Trigonal Sn3GeSe4 from first principles

Sn3GeSe4 was modelled from GeTe (R3m) by replacing 75% of the Ge by Sn in an ordered pattern, then replacing Te by Se.

PBEsol: plane-wave DFT (VASP), gave the structure
PET-OMat-S: machine-learned potential, relaxed for itself

Computing times, on virtual CPUs of a shared server
Method | k-points | One run
PBEsol (VASP) | 4×4×4 | not given
r2SCAN (GPAW) | 4×4×4 | 2.1 min on 2 CPUs
HSE06 (VASP) | 3×3×3 | not given
PET-OMat-S | n/a | under 1 s on 1 CPU
One run is the wall time to compute the 8-atom cell from scratch, at fixed geometry with those k-points, plus any analysis of its bands, orbitals and charges, which differs between methods.

The crystal is trigonal (R3m). Its primitive cell in POSCAR format:
Sn3GeSe4
1.0
0 4.8057 3.4077
-4.1618 2.4028 -3.4077
-4.1618 -2.4028 3.4077
Ge Sn Se
1 3 4
Direct
0.0124 0.9876 0.0124
0.9925 0.5078 0.4922
0.4922 0.0075 0.4922
0.4922 0.5078 0.9925
0.4877 0.5123 0.4877
0.4635 0.0122 0.9878
0.9878 0.5365 0.9878
0.9878 0.0122 0.4635

Sn has 6 Se at 2.92 to 2.98 Å; Ge has 6 Se at 2.66 to 3.24 Å.

Formation energy (eV/atom): PBEsol gives −0.378, PET-OMat-S gives −0.385
Volume per atom (Å³): PBEsol gives 25.56, PET-OMat-S gives 27.43
Bulk modulus (GPa): PET-OMat-S gives 35

It has no band gap in PBEsol.

At 0 K, PET-OMat-S finds no imaginary vibration in a supercell of 64 atoms.